Computed properties of CsGeBiI6 (P-31m)

CsGeBiI6 was built from CsGeBiBr6 (P312) by replacing Br by I, then rearranging the Ge and Bi atoms into a pattern of space group P-31m.

Method
Structure relaxed by HSE06 in our DFT code. Also run on that structure: the hybrid RS-DDH+SOC (our DFT code). Relaxed separately: r2SCAN (our DFT code).

Computing times, on virtual CPUs of a shared AMD EPYC server
Method | k-points | One run
HSE06 (our DFT code) | 3×3×1 | 56 s on 4 CPUs
HSE06 (VASP) | 2×2×1 | not given
r2SCAN (our DFT code) | 3×3×1 | 45 s on 2 CPUs
r2SCAN+rVV10 (VASP) | 3×3×1 | not given
TASK (VASP) | 3×3×1 | not given
RS-DDH+SOC (our DFT code) | 2×2×1 | 2.6 min on 12 CPUs
One run is the wall time to compute the 18-atom cell from scratch, at fixed geometry with those k-points, plus any analysis of its bands, orbitals and charges, which differs between methods. One run of RS-DDH+SOC (our DFT code) leaves out the run for its permittivity. Semilocal runs correct the energies, forces and stresses of HSE06 (VASP) for a coarse k-mesh, and a single run's time leaves them out.

An atom moved by 1.0 Å as the cell relaxed, so its bonds may not be those that it was built with. A machine-learned potential finds that this structure, once disturbed, distorts and gains at least 17 meV per atom. The formation energy's elemental references include the I2 molecule. RS-DDH is a range-separated dielectric-dependent hybrid on PBE, with a quarter of exact exchange within the Thomas-Fermi range and a share 1/ε∞ beyond it. By the cell's electronic permittivity in r2SCAN, 1/ε∞ is 21.8%.

Properties
Property | Method and value
Band gap (eV) | HSE06 gives 0.92, r2SCAN gives 0.63, RS-DDH+SOC gives 0.50
Formation energy (eV/atom) | HSE06 gives −0.749, r2SCAN gives −0.831
Volume per atom (Å³) | HSE06 gives 50.05, r2SCAN gives 48.15
Harmonic-mean electron mass (m_e) | r2SCAN gives 0.938
Harmonic-mean hole mass (m_e) | r2SCAN gives 1.44

In HSE06 the gap is indirect; the conduction edge is mainly Bi p and I p. TASK in the program VASP disagrees on the harmonic-mean electron mass, giving 1.420 m_e.

Stability
At 0 K, PBEsol in our DFT code finds almost no stiffness against one strain. In HSE06 another ordering, of space group P312, lies 56 meV/atom lower.

Structure
{"space_group": "P-31m (No. 162)", "abc_angstrom": [8.037, 8.037, 16.105], "angles": [90, 90, 120], "sites": [["Ge", "2c", 0.3333, 0.6667, 0], ["Bi", "2d", 0.3333, 0.6667, 0.5], ["I", "6k", 0, 0.4365, 0.1174], ["I", "6k", 0, 0.3712, 0.6107], ["Cs", "2e", 0, 0, 0.1834]]}